Relaxed structures: Y2SnC

Films of Y2SnC with (10-10) faces were cut to different thicknesses. Each has the bulk's composition, and bare surfaces. Indices refer to the conventional cell of the ordered crystal (P63/mmc). The in-plane lattice was held at the bulk's, and all atoms relaxed.

The (10-10) surface of Y2SnC (P63/mmc), 6.2 Å film, relaxed in r2SCAN:
16
Lattice="3.6394 0 0 0 15.6972 0 0 0 18.1735" pbc="T T F"
Sn 0 3.924 6.356
Y 0 9.739 6.964
Y 0 13.807 6.964
C 1.82 8.44 7.688
C 1.82 15.106 7.688
Y 0 1.129 8.121
Y 0 6.72 8.121
Sn 1.82 3.924 8.812
Sn 0 11.773 9.362
Y 1.82 8.977 10.053
Y 1.82 14.569 10.053
C 0 0.591 10.486
C 0 7.258 10.486
Y 1.82 1.89 11.209
Y 1.82 5.958 11.209
Sn 1.82 11.773 11.818

The (10-10) surface of Y2SnC (P63/mmc), 6.2 Å film, relaxed in PBEsol:
16
Lattice="3.5843 0 0 0 15.6788 0 0 0 18.1735" pbc="T T F"
Sn 0 3.92 6.351
Y 0 9.734 6.995
Y 0 13.784 6.995
C 1.792 8.432 7.708
C 1.792 15.087 7.708
Y 0 1.123 8.134
Y 0 6.717 8.134
Sn 1.792 3.92 8.818
Sn 0 11.759 9.356
Y 1.792 8.962 10.04
Y 1.792 14.556 10.04
C 0 0.592 10.465
C 0 7.247 10.465
Y 1.792 1.895 11.179
Y 1.792 5.944 11.179
Sn 1.792 11.759 11.822

The (10-10) surface of Y2SnC (P63/mmc), 9.3 Å film, relaxed in r2SCAN:
24
Lattice="3.6394 0 0 0 15.6972 0 0 0 21.2777" pbc="T T F"
Y 0 9.389 6.594
Y 0 14.157 6.594
Sn 0 3.924 6.716
C 1.82 8.268 7.555
C 1.82 15.278 7.555
Y 0 1.146 8.36
Y 0 6.703 8.36
Sn 0 11.773 8.488
Sn 1.82 3.924 9.231
Y 1.82 9.306 9.742
Y 1.82 14.24 9.742
C 0 0 10.639
C 0 7.849 10.639
Y 1.82 1.457 11.536
Y 1.82 6.392 11.536
Sn 1.82 11.773 12.046
Sn 0 3.924 12.79
Y 0 8.995 12.917
Y 0 14.551 12.917
C 1.82 0.42 13.723
C 1.82 7.429 13.723
Sn 0 11.773 14.561
Y 0 1.541 14.684
Y 0 6.308 14.684

The (10-10) surface of Y2SnC (P63/mmc), 9.3 Å film, relaxed in PBEsol:
24
Lattice="3.5843 0 0 0 15.6788 0 0 0 21.2777" pbc="T T F"
Y 0 9.454 6.678
Y 0 14.064 6.678
Sn 0 3.92 6.822
C 1.792 8.292 7.593
C 1.792 15.226 7.593
Y 0 1.118 8.379
Y 0 6.721 8.379
Sn 0 11.759 8.692
Sn 1.792 3.92 9.345
Y 1.792 9.279 9.766
Y 1.792 14.24 9.766
C 0 0 10.639
C 0 7.839 10.639
Y 1.792 1.439 11.511
Y 1.792 6.4 11.511
Sn 1.792 11.759 11.933
Sn 0 3.92 12.586
Y 0 8.957 12.898
Y 0 14.561 12.898
C 1.792 0.452 13.684
C 1.792 7.387 13.684
Sn 0 11.759 14.455
Y 0 1.614 14.599
Y 0 6.225 14.599

The (10-10) surface of Y2SnC (P63/mmc), 12.4 Å film, relaxed in r2SCAN:
32
Lattice="3.6394 0 0 0 15.6972 0 0 0 24.3818" pbc="T T F"
Y 0 9.481 6.604
Y 0 14.065 6.604
Sn 0 3.924 6.717
C 1.82 8.283 7.485
C 1.82 15.262 7.485
Y 0 1.17 8.298
Y 0 6.679 8.298
Sn 0 11.773 8.797
Sn 1.82 3.924 9.271
Y 1.82 9.213 9.673
Y 1.82 14.332 9.673
C 0 0.031 10.61
C 0 7.817 10.61
Y 1.82 1.365 11.591
Y 1.82 6.484 11.591
Sn 1.82 11.773 11.596
Sn 0 3.924 12.786
Y 0 9.213 12.791
Y 0 14.332 12.791
C 1.82 7.88 13.771
C 1.82 15.666 13.771
Y 0 1.365 14.709
Y 0 6.484 14.709
Sn 0 11.773 15.111
Sn 1.82 3.924 15.585
Y 1.82 9.018 16.084
Y 1.82 14.528 16.084
C 0 0.435 16.897
C 0 7.414 16.897
Sn 1.82 11.773 17.665
Y 1.82 1.633 17.778
Y 1.82 6.216 17.778

The (10-10) surface of Y2SnC (P63/mmc), 12.4 Å film, relaxed in PBEsol:
32
Lattice="3.5843 0 0 0 15.6788 0 0 0 24.3818" pbc="T T F"
Y 0 9.458 6.681
Y 0 14.061 6.681
Sn 0 3.92 6.851
C 1.792 8.268 7.553
C 1.792 15.25 7.553
Y 0 1.155 8.388
Y 0 6.684 8.388
Sn 0 11.759 8.847
Sn 1.792 3.92 9.42
Y 1.792 9.219 9.712
Y 1.792 14.299 9.712
C 0 0.021 10.629
C 0 7.818 10.629
Y 1.792 1.349 11.613
Y 1.792 6.491 11.613
Sn 1.792 11.759 11.658
Sn 0 3.92 12.723
Y 0 9.188 12.769
Y 0 14.33 12.769
C 1.792 7.86 13.752
C 1.792 15.658 13.752
Y 0 1.38 14.669
Y 0 6.46 14.669
Sn 0 11.759 14.962
Sn 1.792 3.92 15.535
Y 1.792 8.995 15.994
Y 1.792 14.523 15.994
C 0 0.429 16.829
C 0 7.411 16.829
Sn 1.792 11.759 17.531
Y 1.792 1.618 17.701
Y 1.792 6.221 17.701

The (10-10) surface of Y2SnC (P63/mmc), 15.5 Å film, relaxed in r2SCAN:
40
Lattice="3.6394 0 0 0 15.6972 0 0 0 27.4859" pbc="T T F"
Y 0 9.437 6.574
Y 0 14.109 6.574
Sn 0 3.924 6.688
C 1.82 8.273 7.48
C 1.82 15.273 7.48
Y 0 1.172 8.293
Y 0 6.677 8.293
Sn 0 11.773 8.644
Sn 1.82 3.924 9.214
Y 1.82 9.249 9.65
Y 1.82 14.297 9.65
C 0 0.059 10.582
C 0 7.79 10.582
Y 1.82 1.423 11.583
Y 1.82 6.425 11.583
Sn 1.82 11.773 11.865
Y 0 9.116 12.689
Y 0 14.43 12.689
Sn 0 3.924 12.972
C 1.82 0 13.743
C 1.82 7.849 13.743
Sn 0 11.773 14.514
Y 0 1.267 14.797
Y 0 6.581 14.797
Sn 1.82 3.924 15.62
Y 1.82 9.272 15.903
Y 1.82 14.274 15.903
C 0 7.907 16.904
C 0 15.639 16.904
Y 1.82 1.4 17.835
Y 1.82 6.449 17.835
Sn 1.82 11.773 18.272
Sn 0 3.924 18.842
Y 0 9.02 19.193
Y 0 14.525 19.193
C 1.82 0.424 20.006
C 1.82 7.425 20.006
Sn 0 11.773 20.797
Y 0 1.588 20.912
Y 0 6.26 20.912

The (10-10) surface of Y2SnC (P63/mmc), 15.5 Å film, relaxed in PBEsol:
40
Lattice="3.5843 0 0 0 15.6788 0 0 0 27.4859" pbc="T T F"
Y 0 9.446 6.693
Y 0 14.073 6.693
Sn 0 3.92 6.849
C 1.792 8.268 7.568
C 1.792 15.25 7.568
Y 0 1.16 8.396
Y 0 6.679 8.396
Sn 0 11.759 8.816
Sn 1.792 3.92 9.397
Y 1.792 9.216 9.727
Y 1.792 14.302 9.727
C 0 0.059 10.626
C 0 7.78 10.626
Y 1.792 1.408 11.637
Y 1.792 6.431 11.637
Sn 1.792 11.759 11.848
Y 0 9.117 12.707
Y 0 14.401 12.707
Sn 0 3.92 12.936
C 1.792 0 13.743
C 1.792 7.839 13.743
Sn 0 11.759 14.55
Y 0 1.277 14.779
Y 0 6.562 14.779
Sn 1.792 3.92 15.638
Y 1.792 9.248 15.848
Y 1.792 14.271 15.848
C 0 7.898 16.86
C 0 15.62 16.86
Y 1.792 1.377 17.759
Y 1.792 6.463 17.759
Sn 1.792 11.759 18.089
Sn 0 3.92 18.67
Y 0 9 19.09
Y 0 14.519 19.09
C 1.792 0.429 19.918
C 1.792 7.411 19.918
Sn 0 11.759 20.637
Y 0 1.606 20.793
Y 0 6.233 20.793
